Relaxed structures: Sr4Ca2SnGeTe8

In Sr4Ca2SnGeTe8, every Te atom was replaced by S or Se. Each began in the structure of Sr4Ca2SnGeTe8, and the atoms and the lattice relaxed within its symmetry.

Sr4Ca2SnGeTe8 (C2/m), relaxed in r2SCAN (VASP):
{"group": "C2/m", "cell": {"a": 15.969, "b": 9.202, "c": 9.229, "beta": 125.28}, "sites": [["Ca", "4e", 0.25, 0.25, 0], ["Ge", "2c", 0, 0, 0.5], ["Sn", "2d", 0, 0.5, 0.5], ["Sr", "2a", 0, 0, 0], ["Sr", "2b", 0, 0.5, 0], ["Sr", "4f", 0.25, 0.25, 0.5], ["Te", "4i", 0.2404, 0, 0.7489], ["Te", "4i", 0.2461, 0.5, 0.7548], ["Te", "8j", 0.0044, 0.2442, 0.7411]]}

Sr4Ca2SnGeS8 (C2/m), relaxed in PBEsol (VASP):
{"group": "C2/m", "cell": {"a": 14.18, "b": 8.211, "c": 8.212, "beta": 125.02}, "sites": [["Ca", "4e", 0.25, 0.25, 0], ["Ge", "2c", 0, 0, 0.5], ["S", "4i", 0.2429, 0, 0.7519], ["S", "4i", 0.2484, 0.5, 0.7581], ["S", "8j", 0.0049, 0.244, 0.7463], ["Sn", "2d", 0, 0.5, 0.5], ["Sr", "2a", 0, 0, 0], ["Sr", "2b", 0, 0.5, 0], ["Sr", "4f", 0.25, 0.25, 0.5]]}

Sr4Ca2SnGeSe8 (C2/m), relaxed in PBEsol (VASP):
{"group": "C2/m", "cell": {"a": 14.747, "b": 8.524, "c": 8.536, "beta": 125.11}, "sites": [["Ca", "4e", 0.25, 0.25, 0], ["Ge", "2c", 0, 0, 0.5], ["Se", "4i", 0.2418, 0, 0.7508], ["Se", "4i", 0.2477, 0.5, 0.757], ["Se", "8j", 0.0047, 0.2439, 0.7445], ["Sn", "2d", 0, 0.5, 0.5], ["Sr", "2a", 0, 0, 0], ["Sr", "2b", 0, 0.5, 0], ["Sr", "4f", 0.25, 0.25, 0.5]]}
